Relaxed structures: Nb5Se4

In Nb5Se4, one Nb atom in 15 (7-fold site) was replaced by Si or La. All runs used one cell of 27 atoms, in which the atoms and the lattice relaxed.

Nb5Se4 (I4/m), relaxed in r2SCAN+SOC (our DFT code):
{"group": "I4/m", "cell": {"a": 9.94, "c": 3.452}, "sites": [["Nb", "2a", 0, 0, 0], ["Nb", "8h", 0.1264, 0.8048, 0.5], ["Se", "8h", 0.0587, 0.2809, 0]]}

Nb5Se4 (I4/m), relaxed in OFR2 (VASP):
{"group": "I4/m", "cell": {"a": 9.882, "c": 3.422}, "sites": [["Nb", "2a", 0, 0, 0], ["Nb", "8h", 0.1265, 0.8045, 0.5], ["Se", "8h", 0.0579, 0.2822, 0]]}

Si substituting for Nb (7-fold site) in Nb5Se4 (I4/m), 1 in 15, relaxed in r2SCAN (our DFT code):
27
Lattice="-4.941 5.0413 -5.2163 4.8942 4.9937 5.2163 4.8942 4.9937 -5.2163" pbc="T T T"
Se 0.578 7.195 -6.955
Nb -0.019 10.014 -6.955
Se 2.707 10.502 -6.955
Nb -1.298 8.082 -5.312
Se -2.149 5.588 -5.229
Se 4.321 7.804 -5.219
Nb 1.887 8.707 -5.167
Nb 4.834 14.984 -5.225
Nb -3.007 3.714 -3.526
Nb 3.02 6.298 -3.456
Nb 6.143 6.847 -3.515
Nb -0.06 9.99 -3.469
Se 2.745 10.581 -3.465
Se 0.522 7.258 -3.443
Nb 3.596 13.076 -3.381
Nb 1.251 1.916 -1.739
Se 2.101 4.441 -1.739
Se 4.394 7.82 -1.739
Nb 1.968 8.706 -1.739
Nb 7.876 11.276 -1.739
Nb 3.02 6.298 -0.022
Nb 6.143 6.847 0.037
Se 0.522 7.258 -0.034
Se 6.976 9.461 0.126
Se 2.082 4.467 1.613
Se 4.321 7.804 1.741
Si 3.389 3.467 3.478

Si substituting for Nb (7-fold site) in Nb5Se4 (I4/m), 1 in 15, relaxed in PBEsol (our DFT code):
27
Lattice="-4.8966 5.0018 -5.1303 4.8366 4.9412 5.1303 4.8366 4.9412 -5.1303" pbc="T T T"
Se 0.535 7.112 -6.84
Nb -0.016 9.928 -6.84
Se 2.718 10.398 -6.84
Nb -1.294 8.012 -5.197
Se -2.129 5.542 -5.133
Se 4.28 7.723 -5.127
Nb 1.858 8.62 -5.094
Nb 4.755 14.832 -5.148
Nb -2.978 3.679 -3.457
Nb 2.971 6.237 -3.385
Nb 6.104 6.812 -3.431
Se 0.496 7.179 -3.37
Nb -0.082 9.89 -3.403
Se 2.708 10.483 -3.418
Nb 3.542 12.953 -3.354
Nb 1.236 1.903 -1.71
Se 2.07 4.395 -1.71
Se 4.344 7.768 -1.71
Si -1.585 8.311 -1.71
Nb 1.94 8.646 -1.71
Nb 7.758 11.157 -1.71
Se 0.496 7.179 -0.051
Nb 2.971 6.237 -0.035
Nb 6.104 6.812 0.011
Se 6.864 9.397 0.121
Se 2.027 4.456 1.589
Se 4.28 7.723 1.707

Si substituting for Nb (7-fold site) in Nb5Se4 (I4/m), 1 in 15, relaxed in r2SCAN+SOC (our DFT code):
27
Lattice="-4.9415 5.0418 -5.2174 4.8949 4.9943 5.2174 4.8949 4.9943 -5.2174" pbc="T T T"
Se 0.579 7.197 -6.956
Nb -0.02 10.016 -6.957
Se 2.705 10.505 -6.956
Nb -1.298 8.083 -5.314
Se -2.149 5.589 -5.23
Se 4.321 7.807 -5.22
Nb 1.888 8.709 -5.169
Nb 4.835 14.985 -5.226
Nb -3.007 3.715 -3.527
Nb 3.021 6.299 -3.457
Nb 6.142 6.847 -3.518
Nb -0.06 9.991 -3.47
Se 2.746 10.583 -3.465
Se 0.523 7.258 -3.444
Nb 3.597 13.077 -3.382
Nb 1.249 1.915 -1.739
Se 2.102 4.441 -1.739
Se 4.395 7.821 -1.739
Nb 1.969 8.706 -1.739
Nb 7.879 11.279 -1.739
Nb 3.021 6.299 -0.021
Nb 6.142 6.847 0.039
Se 0.523 7.258 -0.034
Se 6.979 9.461 0.126
Se 2.084 4.467 1.613
Se 4.321 7.807 1.742
Si 3.391 3.466 3.478

Si substituting for Nb (7-fold site) in Nb5Se4 (I4/m), 1 in 15, relaxed in OFR2 (VASP):
27
Lattice="-4.9103 5.0124 -5.1695 4.8578 4.9592 5.1695 4.8578 4.9592 -5.1695" pbc="T T T"
Se 0.555 7.134 -6.893
Nb -0.019 9.955 -6.893
Se 2.71 10.426 -6.893
Nb -1.296 8.034 -5.254
Se -2.126 5.549 -5.177
Se 4.298 7.758 -5.17
Nb 4.79 14.884 -5.178
Nb 1.869 8.646 -5.126
Nb -2.989 3.687 -3.49
Nb 6.113 6.815 -3.474
Nb 2.993 6.26 -3.417
Se 0.504 7.199 -3.406
Nb -0.068 9.925 -3.437
Se 2.732 10.508 -3.438
Nb 3.561 12.993 -3.362
Nb 1.243 1.903 -1.723
Se 2.073 4.417 -1.723
Se 4.369 7.79 -1.723
Si -1.561 8.407 -1.723
Nb 1.949 8.655 -1.723
Nb 7.81 11.196 -1.723
Nb 2.993 6.26 -0.029
Nb 6.113 6.815 0.028
Se 0.504 7.199 -0.04
Se 6.901 9.416 0.126
Se 2.044 4.457 1.597
Se 4.298 7.758 1.724

Si substituting for Nb (7-fold site) in Nb5Se4 (I4/m), 1 in 15, relaxed in HSE06 (our DFT code):
27
Lattice="-4.9169 5.0118 -5.1618 4.8662 4.9605 5.1618 4.8662 4.9605 -5.1618" pbc="T T T"
Se 0.562 7.153 -6.882
Nb -0.016 9.954 -6.882
Se 2.698 10.437 -6.882
Se -2.144 5.553 -5.17
Se 4.299 7.748 -5.161
Nb -1.299 8.023 -5.244
Nb 4.799 14.891 -5.169
Nb 1.884 8.643 -5.113
Nb -2.982 3.683 -3.49
Nb 6.123 6.822 -3.47
Nb 2.991 6.259 -3.413
Se 0.514 7.213 -3.4
Nb -0.068 9.93 -3.434
Se 2.722 10.513 -3.433
Nb 3.567 12.983 -3.359
Nb 1.244 1.914 -1.721
Se 2.096 4.409 -1.721
Se 4.37 7.773 -1.721
Si -1.56 8.399 -1.721
Nb 1.968 8.654 -1.721
Nb 7.812 11.209 -1.721
Nb 2.991 6.259 -0.028
Nb 6.123 6.822 0.029
Se 0.514 7.213 -0.041
Se 6.931 9.412 0.121
Se 2.065 4.451 1.6
Se 4.299 7.748 1.72

La substituting for Nb (7-fold site) in Nb5Se4 (I4/m), 1 in 15, relaxed in r2SCAN (our DFT code):
27
Lattice="-4.9889 4.9684 -5.3107 5.0768 5.0566 5.3107 5.0768 5.0566 -5.3107" pbc="T T T"
Se 0.696 7.232 -7.081
Nb 0.073 10.008 -7.081
Se 2.731 10.5 -7.081
Nb -1.198 8.066 -5.37
Nb 5.087 5.08 -5.282
Se -2.138 5.571 -5.344
Se 4.464 7.866 -5.326
Nb 2.008 8.765 -5.279
Nb 6.292 6.91 -3.686
Nb -3.069 3.709 -3.572
Se 0.75 7.268 -3.599
Nb 3.188 6.335 -3.476
Se 2.939 10.627 -3.507
Nb 3.879 13.122 -3.481
Nb 1.288 1.963 -1.77
Se 2.255 4.461 -1.77
Se 4.602 7.862 -1.77
La -1.307 7.982 -1.77
Nb 2.101 8.769 -1.77
Nb 8.224 11.411 -1.77
Nb 3.188 6.335 -0.064
Nb 6.292 6.91 0.145
Se 0.75 7.268 0.059
Se 7.326 9.603 0.153
Se 2.249 4.546 1.617
Nb 5.087 5.08 1.741
Se 4.464 7.866 1.786

La substituting for Nb (7-fold site) in Nb5Se4 (I4/m), 1 in 15, relaxed in PBEsol (our DFT code):
27
Lattice="-4.9569 4.9193 -5.2251 5.0316 4.9939 5.2251 5.0316 4.9939 -5.2251" pbc="T T T"
Se 0.666 7.133 -6.967
Nb 0.07 9.899 -6.967
Se 2.715 10.376 -6.967
Se -2.129 5.504 -5.251
Nb -1.201 7.966 -5.273
Nb 5.039 5.017 -5.198
Se 4.437 7.783 -5.244
Nb 1.994 8.65 -5.201
Nb 6.253 6.86 -3.609
Nb -3.038 3.656 -3.508
Se 0.726 7.167 -3.543
Se 2.902 10.498 -3.458
Nb 3.146 6.261 -3.432
Nb 3.831 12.96 -3.436
Nb 1.276 1.954 -1.742
Se 2.237 4.418 -1.742
Se 4.551 7.778 -1.742
La -1.299 7.91 -1.742
Nb 2.07 8.674 -1.742
Nb 8.134 11.261 -1.742
Nb 3.146 6.261 -0.052
Nb 6.253 6.86 0.126
Se 0.726 7.167 0.059
Se 7.231 9.483 0.15
Se 2.199 4.489 1.592
Nb 5.039 5.017 1.715
Se 4.437 7.783 1.76

La substituting for Nb (7-fold site) in Nb5Se4 (I4/m), 1 in 15, relaxed in r2SCAN+SOC (our DFT code):
27
Lattice="-4.9903 4.9691 -5.3114 5.077 5.0561 5.3114 5.077 5.0561 -5.3114" pbc="T T T"
Se 0.696 7.229 -7.082
Nb 0.071 10.008 -7.082
Se 2.731 10.499 -7.082
Nb -1.198 8.066 -5.37
Nb 5.087 5.08 -5.282
Se -2.141 5.571 -5.345
Se 4.464 7.868 -5.326
Nb 2.006 8.763 -5.282
Nb 6.291 6.909 -3.684
Nb -3.071 3.707 -3.571
Se 0.749 7.268 -3.599
Nb 3.188 6.336 -3.479
Se 2.936 10.628 -3.508
Nb 3.879 13.122 -3.482
Nb 1.287 1.962 -1.77
Se 2.257 4.46 -1.77
Se 4.6 7.862 -1.77
La -1.308 7.983 -1.77
Nb 2.1 8.769 -1.77
Nb 8.226 11.413 -1.77
Nb 3.188 6.336 -0.062
Nb 6.291 6.909 0.143
Se 0.749 7.268 0.058
Se 7.327 9.602 0.153
Se 2.25 4.546 1.618
Nb 5.087 5.08 1.741
Se 4.464 7.868 1.785

La substituting for Nb (7-fold site) in Nb5Se4 (I4/m), 1 in 15, relaxed in OFR2 (VASP):
27
Lattice="-4.963 4.9367 -5.2585 5.0416 5.0154 5.2585 5.0416 5.0154 -5.2585" pbc="T T T"
Se 0.674 7.163 -7.011
Nb 0.069 9.938 -7.011
Se 2.728 10.415 -7.011
Se -2.12 5.522 -5.289
Se 4.443 7.819 -5.276
Nb -1.202 8.003 -5.312
Nb 5.05 5.039 -5.23
Nb 1.993 8.691 -5.229
Nb 6.26 6.87 -3.643
Se 0.726 7.197 -3.562
Nb -3.049 3.675 -3.536
Se 2.921 10.538 -3.476
Nb 3.84 13.019 -3.452
Nb 3.159 6.291 -3.447
Nb 1.28 1.952 -1.753
Se 2.231 4.437 -1.753
Se 4.573 7.815 -1.753
La -1.308 7.936 -1.753
Nb 2.078 8.702 -1.753
Nb 8.158 11.316 -1.753
Nb 3.159 6.291 -0.059
Nb 6.26 6.87 0.137
Se 0.726 7.197 0.057
Se 7.252 9.528 0.15
Se 2.211 4.512 1.603
Nb 5.05 5.039 1.724
Se 4.443 7.819 1.771

La substituting for Nb (7-fold site) in Nb5Se4 (I4/m), 1 in 15, relaxed in HSE06 (our DFT code):
27
Lattice="-4.9709 4.9312 -5.2554 5.0625 5.0227 5.2554 5.0625 5.0227 -5.2554" pbc="T T T"
Se 0.693 7.171 -7.007
Nb 0.081 9.939 -7.007
Se 2.725 10.433 -7.007
Se -2.143 5.527 -5.284
Se 4.459 7.812 -5.273
Nb -1.193 7.991 -5.316
Nb 5.075 5.051 -5.218
Nb 2.019 8.692 -5.235
Nb 6.279 6.883 -3.634
Se 0.751 7.218 -3.572
Nb -3.043 3.669 -3.524
Se 2.92 10.549 -3.475
Nb 3.169 6.296 -3.446
Nb 3.87 13.013 -3.443
Nb 1.284 1.968 -1.752
Se 2.257 4.438 -1.752
Se 4.573 7.811 -1.752
La -1.288 7.922 -1.752
Nb 2.099 8.702 -1.752
Nb 8.188 11.333 -1.752
Nb 3.169 6.296 -0.058
Nb 6.279 6.883 0.13
Se 0.751 7.218 0.069
Se 7.31 9.532 0.15
Se 2.247 4.509 1.602
Nb 5.075 5.051 1.715
Se 4.459 7.812 1.769
